Crystal record: EuCo9P4 (I4/mcm)

The starting structure is that of LaCo9Si4 (I4/mcm), with La replaced by Eu, and Si replaced by P.

Method
VASP relaxed the atoms and the lattice in PBE+U, with PBE PAW potentials (P, Co, Eu), a 520 eV cutoff, Gaussian smearing of 0.1 eV, U = 6 eV on Eu f and 5×5×5 k-points along the computed cell's own vectors. The spins are collinear and spin–orbit coupling is left out, so no moment has an orbital part. An atom's moment is the part within a sphere round it, so the atoms' moments needn't add up to the cell's. In a test, such moments on V to Ni lay typically 0.2 to 0.4 μB from measured ordered moments. In a test, a search of spin orders like the one below ended with antiparallel spins for three in four known antiferromagnets, and with parallel ones for seven in eight ferromagnets.

Computing times, on virtual CPUs of a shared Intel Xeon server
Method | k-points | Work | Runs | Total CPU time
PBE+U (VASP) | 5×5×5 | 1 cell of 28 atoms, relaxed | 3 | 33 h
A total includes any relaxation, mostly from another method's geometry, and further runs for band edges, spin states, other properties or references, whose cells and meshes can differ.

The PBE+U formation energy is against the pure elements, each relaxed by the same method, and has no fitted corrections. In a test on known compounds, such values lay typically 0.05 eV per atom from measured enthalpies, and over 0.18 in one case of ten. It doesn't show whether the crystal is stable against other compounds.

Results
Net spin moment of the 28-atom cell: PBE+U gives 0.60 μB
Formation energy: PBE+U gives −0.401 eV/atom
Volume: PBE+U gives 12.02 Å³ per atom

In PBE+U the state given has antiparallel spins that don't cancel, and no gap or one of under 0.1 eV. Its spins started with sizes of 2.5 μB on Co and 7 μB on Eu. The crystal was first relaxed from a start with the spin of Eu opposed to those of the 3d metals, and one other pattern of signs was then tried at that geometry. The first state is the one given. The other had parallel spins, with a net moment of 28.60 μB for this cell, and lay 3 meV per atom of Co or Eu above it. So small a difference leaves the true order open. The relaxation kept the symmetry of the atoms and their starting spins. Any distortions of under 0.02 Å were then averaged out.

Structure
The crystal is tetragonal, I4/mcm (No. 140), with a = 7.669 Å, c = 11.444 Å. These and the sites are of the conventional cell, and the computed one has 28 atoms.

Element | Site | Position | Spin moment in PBE+U (μB)
P | 16l | 0.3365, 0.1635, 0.1254 | 0.01
Co | 16k | 0.0820, 0.1946, 0 | 1.20
Co | 16l | 0.1350, 0.3650, 0.1828 | 0.52
Co | 4d | 0, 1/2, 0 | 0.57
Eu | 4a | 0, 0, 1/4 | −6.68